Relaxed structures: CsAcS2

Films of CsAcS2 with (11-20) faces were cut to different thicknesses. Each has the bulk's composition, and bare surfaces. Indices refer to the conventional cell of the ordered crystal (R3m). The in-plane lattice was held at the bulk's, and all atoms relaxed.

The (11-20) surface of CsAcS2 (R3m), 4.4 Å film, relaxed in HSE06:
8
Lattice="8.6045 0.0169 0 -2.3146 7.3498 0 0 0 15.2005" pbc="T T F"
Cs 7.395 3.458 6.183
S 1.944 2.344 6.466
S 6.092 0.32 6.577
Ac 2.809 5.007 7.103
Ac 3.966 1.332 8.098
S 4.934 3.995 8.623
S 0.787 6.019 8.735
Cs 6.237 7.133 9.018

The (11-20) surface of CsAcS2 (R3m), 4.4 Å film, relaxed in PBEsol:
8
Lattice="8.4586 -0.0002 0 -2.2898 7.2709 0 0 0 15.2005" pbc="T T F"
Cs 7.296 3.478 6.327
S 5.962 0.364 6.622
S 1.883 2.207 6.621
Ac 2.767 4.918 6.954
Ac 3.912 1.283 8.247
S 4.817 4 8.579
S 0.738 5.843 8.58
Cs 6.151 7.113 8.873

The (11-20) surface of CsAcS2 (R3m), 4.4 Å film, relaxed in r2SCAN:
8
Lattice="8.6195 0.0181 0 -2.3177 7.3594 0 0 0 15.2005" pbc="T T F"
Cs 7.43 3.535 6.272
S 6.079 0.348 6.581
S 1.934 2.275 6.56
Ac 2.829 4.989 7.018
Ac 3.988 1.309 8.183
S 4.92 4.028 8.619
S 0.776 5.955 8.641
Cs 6.271 7.215 8.928

The (11-20) surface of CsAcS2 (R3m), 4.4 Å film, relaxed in r2SCAN+rVV10:
8
Lattice="8.5506 0.0127 0 -2.3037 7.3149 0 0 0 15.2005" pbc="T T F"
Cs 7.372 3.549 6.301
S 6.028 0.356 6.579
S 1.909 2.22 6.588
Ac 2.81 4.941 6.981
Ac 3.962 1.284 8.22
S 4.876 4.014 8.622
S 0.757 5.877 8.612
Cs 6.22 7.207 8.9

The (11-20) surface of CsAcS2 (R3m), 6.6 Å film, relaxed in HSE06:
12
Lattice="8.6045 0.0169 0 -2.3146 7.3498 0 0 0 17.401" pbc="T T F"
Cs 7.442 3.261 6.176
S 2.077 2.322 6.537
S 5.86 0.409 6.608
Ac 2.851 5.022 6.712
Cs 0.038 0.091 8.7
Ac 3.919 1.318 8.7
S 4.801 4.256 8.7
S 0.894 5.679 8.7
Ac 2.851 5.022 10.689
S 5.86 0.409 10.793
S 2.077 2.322 10.864
Cs 7.442 3.261 11.225

The (11-20) surface of CsAcS2 (R3m), 6.6 Å film, relaxed in PBEsol:
12
Lattice="8.4586 -0.0002 0 -2.2898 7.2709 0 0 0 17.401" pbc="T T F"
Cs 7.307 3.257 6.286
S 2.02 2.269 6.566
S 5.776 0.405 6.652
Ac 2.801 4.952 6.711
Cs 0.046 0.091 8.7
Ac 3.832 1.278 8.7
S 4.721 4.197 8.7
S 0.858 5.571 8.7
S 5.776 0.405 10.749
Ac 2.801 4.952 10.69
S 2.02 2.269 10.835
Cs 7.307 3.257 11.115

The (11-20) surface of CsAcS2 (R3m), 6.6 Å film, relaxed in r2SCAN:
12
Lattice="8.6195 0.0181 0 -2.3177 7.3594 0 0 0 17.401" pbc="T T F"
Cs 7.449 3.313 6.246
S 2.079 2.31 6.536
S 5.877 0.407 6.612
Ac 2.859 5.02 6.696
Cs 0.047 0.1 8.7
Ac 3.921 1.307 8.7
S 4.815 4.258 8.7
S 0.887 5.66 8.7
Ac 2.859 5.02 10.705
S 5.877 0.407 10.789
S 2.079 2.31 10.865
Cs 7.449 3.313 11.155

The (11-20) surface of CsAcS2 (R3m), 6.6 Å film, relaxed in r2SCAN+rVV10:
12
Lattice="8.5506 0.0127 0 -2.3037 7.3149 0 0 0 17.401" pbc="T T F"
Cs 7.383 3.326 6.296
S 2.055 2.274 6.538
S 5.84 0.405 6.62
Ac 2.836 4.979 6.693
Cs 0.05 0.109 8.7
Ac 3.885 1.284 8.7
S 4.783 4.227 8.7
S 0.864 5.598 8.7
Ac 2.836 4.979 10.708
S 5.84 0.405 10.781
S 2.055 2.274 10.863
Cs 7.383 3.326 11.105

The (11-20) surface of CsAcS2 (R3m), 8.8 Å film, relaxed in HSE06:
16
Lattice="8.6045 0.0169 0 -2.3146 7.3498 0 0 0 19.6015" pbc="T T F"
Cs 7.413 3.329 6.162
S 5.92 0.388 6.565
S 2.018 2.28 6.552
Ac 2.84 4.993 6.814
Ac 3.953 1.303 8.496
Cs 0.045 0.023 8.635
S 4.769 4.204 8.706
S 0.916 5.722 8.711
S 5.926 0.529 10.896
S 2.073 2.047 10.89
Cs -1.112 3.698 10.966
Ac 2.796 4.978 11.105
Ac 3.997 1.319 12.787
S 4.762 4.063 13.037
S 0.861 5.955 13.049
Cs 6.256 7.004 13.44

The (11-20) surface of CsAcS2 (R3m), 8.8 Å film, relaxed in PBEsol:
16
Lattice="8.4586 -0.0002 0 -2.2898 7.2709 0 0 0 19.6015" pbc="T T F"
Cs 7.283 3.338 6.309
S 5.847 0.388 6.645
S 1.955 2.23 6.62
Ac 2.797 4.925 6.797
Ac 3.873 1.264 8.541
Cs 0.051 0.019 8.676
S 4.679 4.152 8.718
S 0.872 5.618 8.684
S 5.824 0.517 10.884
S 2.017 1.983 10.917
Cs -1.094 3.655 10.925
Ac 2.728 4.899 11.06
Ac 3.942 1.29 12.804
S 4.702 4.024 12.956
S 0.811 5.866 12.981
Cs 6.138 6.973 13.293

The (11-20) surface of CsAcS2 (R3m), 8.8 Å film, relaxed in r2SCAN:
16
Lattice="8.6195 0.0181 0 -2.3177 7.3594 0 0 0 19.6015" pbc="T T F"
Cs 7.427 3.39 6.245
S 5.939 0.393 6.58
S 2.018 2.269 6.561
Ac 2.854 4.993 6.783
Ac 3.956 1.291 8.505
Cs 0.048 0.026 8.652
S 4.774 4.208 8.703
S 0.909 5.706 8.685
S 5.933 0.528 10.898
S 2.067 2.026 10.916
Cs -1.11 3.706 10.95
Ac 2.797 4.971 11.096
Ac 4.013 1.314 12.819
S 4.781 4.073 13.022
S 0.859 5.949 13.041
Cs 6.268 7.07 13.357

The (11-20) surface of CsAcS2 (R3m), 8.8 Å film, relaxed in r2SCAN+rVV10:
16
Lattice="8.5506 0.0127 0 -2.3037 7.3149 0 0 0 19.6015" pbc="T T F"
Cs 7.364 3.41 6.315
S 5.907 0.394 6.601
S 1.991 2.236 6.575
Ac 2.835 4.954 6.772
Ac 3.92 1.27 8.521
Cs 0.05 0.029 8.672
S 4.736 4.181 8.713
S 0.886 5.647 8.675
S 5.888 0.523 10.889
S 2.037 1.99 10.926
Cs -1.102 3.686 10.929
Ac 2.768 4.927 11.08
Ac 3.987 1.297 12.829
S 4.755 4.052 13.001
S 0.839 5.893 13.026
Cs 6.212 7.067 13.286
